Computed properties of Ag3In4Sn (Pm)

Ag3In4Sn was built from Ag3In4Sb (Pm; itself made from Ag3Sn by substitution) by replacing Sb by Sn.

The geometry is from PBEsol (VASP, 450 eV cutoff) under symmetry constraints. Values from the machine-learned potential PET-OMat-S follow a separate relaxation.

Computing times, on virtual CPUs of a shared server
Method | k-points | One run
PBEsol (VASP) | 7×9×5 | 2.6 min on 4 CPUs
PET-OMat-S | n/a | under 1 s on 1 CPU
One run is the wall time to compute the 8-atom cell from scratch, at fixed geometry with those k-points, plus any analysis of its bands, orbitals and charges, which differs between methods.

The density of states is a broadened average over interpolated bands, and can be 20% or more from the value at the Fermi level itself.

Formation energy (eV/atom): PBEsol gives 0.006, PET-OMat-S gives 0.007
Volume per atom (Å³): PBEsol gives 22.22, PET-OMat-S gives 23.82
Bulk modulus (GPa): PET-OMat-S gives 45
Density of states at E_F (states/eV per atom): PBEsol gives 0.38

It has no band gap in PBEsol.

At 0 K, PET-OMat-S finds a vibration that is very soft or unstable.

The crystal is monoclinic (Pm). Its primitive cell in JSON:
{"lattice_angstrom": [[5.4434, 0.0, 0.2261], [0.0, 4.5233, 0.0], [0.28, 0.0, 7.2327]], "species": ["Ag", "Ag", "Ag", "In", "In", "In", "In", "Sn"], "fractional": [[0.6962, 0.0, 0.5137], [0.1847, 0.0, 0.236], [0.8972, 0.5, 0.3177], [0.2309, 0.5, 0.9745], [0.1643, 0.0, 0.6808], [0.7397, 0.5, 0.7673], [0.3933, 0.5, 0.4156], [0.6936, 0.0, 0.0943]]}